Monoclinic Ga2AlBN2As2 from first principles

Ga2AlBN2As2 was built from GaAlNP (P3m1; itself made from AlN by substitution) by replacing P by As, then making a 2 + 2 superlattice of Al and B (11-20) planes.

How was it computed?
We optimised the atoms and lattice with plane-wave PBEsol, keeping the symmetry. For comparison we relaxed it with the machine-learned potential SevenNet-l3i5.

Computing times, on virtual CPUs of a shared Intel Xeon (Granite Rapids) server
Method | k-points | One run
PBEsol | 6×6×5 | 2.8 min on 2 CPUs
r2SCAN | 6×6×5 | 8.1 min on 1 CPU
SevenNet-l3i5 | n/a | 1 s on 1 CPU
One run is the wall time to compute the 16-atom cell from scratch, at fixed geometry with those k-points, plus any analysis of its bands, orbitals and charges, which differs between methods.

The density of states is a broadened average over interpolated bands, and can be 20% or more from the value at the Fermi level itself.

What does the calculation predict?
Property | Method and value
Formation energy (eV/atom) | PBEsol gives −0.243, SevenNet-l3i5 gives −0.208
Volume per atom (Å³) | PBEsol gives 14.49, SevenNet-l3i5 gives 14.98
Bulk modulus (GPa) | SevenNet-l3i5 gives 74
Density of states within 0.4 eV of E_F (states/eV per atom) | PBEsol gives 0.07

It has no band gap in PBEsol.

What is known of its stability?
At 0 K, SevenNet-l3i5 finds no imaginary vibration in a supercell of 64 atoms.

Where are the atoms?
The crystal is monoclinic (Pc). Its primitive cell in POSCAR format:
Ga2AlBN2As2
1.0
5.6432 0.0209 0
0.0219 5.9192 0
0 0 6.9414
N B Al As Ga
4 2 2 4 4
Direct
0.6681 0.3359 0.0045
0.6173 0.3373 0.4989
0.6681 0.8359 0.2455
0.6173 0.8373 0.7511
0.9446 0.3323 0.0136
0.9446 0.8323 0.2364
0.9495 0.3318 0.4955
0.9495 0.8318 0.7545
0.1027 0.0217 0.0246
0.1159 0.9673 0.4684
0.1027 0.5217 0.2254
0.1159 0.4673 0.7816
0.5411 0.0075 0.0047
0.5408 0.9996 0.4939
0.5411 0.5075 0.2453
0.5408 0.4996 0.7561